Relaxed structures: ZrVN2

In strained ZrVN2, one Zr atom in 9 was replaced by Ti, Nb or Ta. All runs used one cell of 36 atoms, in which the atoms and the lattice normal to the strained plane relaxed.

ZrVN2 (P-3m1), under -4.5% of biaxial strain in the (0001) plane (on the ordered crystal's own axes), relaxed in PBEsol:
{"group": "P-3m1", "cell": {"a": 2.804, "c": 5.669}, "sites": [["N", "2d", "1/3", "2/3", 0.2162], ["V", "1a", 0, 0, 0], ["Zr", "1b", 0, 0, 0.5]]}

Ti substituting for Zr in ZrVN2 (P-3m1), under -4.5% of biaxial strain in the (0001) plane (on the ordered crystal's own axes), 1 in 9, relaxed in PBEsol:
{"group": "R-3m", "cell": {"a": 8.413, "c": 16.886}, "sites": [["N", "18h", 0.1087, 0.2175, 0.9078], ["N", "18h", 0.1106, 0.5553, 0.2385], ["N", "18h", 0.1109, 0.5555, 0.9056], ["Ti", "3a", 0, 0, 0], ["V", "3b", 0, 0, 0.5], ["V", "6c", 0, 0, 0.1651], ["V", "18g", 0, 0.3353, 0.5], ["Zr", "6c", 0, 0, 0.3332], ["Zr", "18f", 0, 0.331, 0]]}

Nb substituting for Zr in ZrVN2 (P-3m1), under -4.5% of biaxial strain in the (0001) plane (on the ordered crystal's own axes), 1 in 9, relaxed in PBEsol:
{"group": "R-3m", "cell": {"a": 8.413, "c": 16.965}, "sites": [["N", "18h", 0.1095, 0.219, 0.9065], ["N", "18h", 0.1106, 0.5553, 0.2387], ["N", "18h", 0.1107, 0.5554, 0.9058], ["Nb", "3a", 0, 0, 0], ["V", "3b", 0, 0, 0.5], ["V", "6c", 0, 0, 0.1664], ["V", "18g", 0, 0.334, 0.5], ["Zr", "6c", 0, 0, 0.3333], ["Zr", "18f", 0, 0.3313, 0]]}

Ta substituting for Zr in ZrVN2 (P-3m1), under -4.5% of biaxial strain in the (0001) plane (on the ordered crystal's own axes), 1 in 9, relaxed in PBEsol:
{"group": "R-3m", "cell": {"a": 8.413, "c": 16.964}, "sites": [["N", "18h", 0.1089, 0.2178, 0.907], ["N", "18h", 0.1105, 0.5553, 0.2386], ["N", "18h", 0.1108, 0.5554, 0.9058], ["Ta", "3a", 0, 0, 0], ["V", "3b", 0, 0, 0.5], ["V", "6c", 0, 0, 0.1666], ["V", "18g", 0, 0.3341, 0.5], ["Zr", "6c", 0, 0, 0.3334], ["Zr", "18f", 0, 0.3318, 0]]}
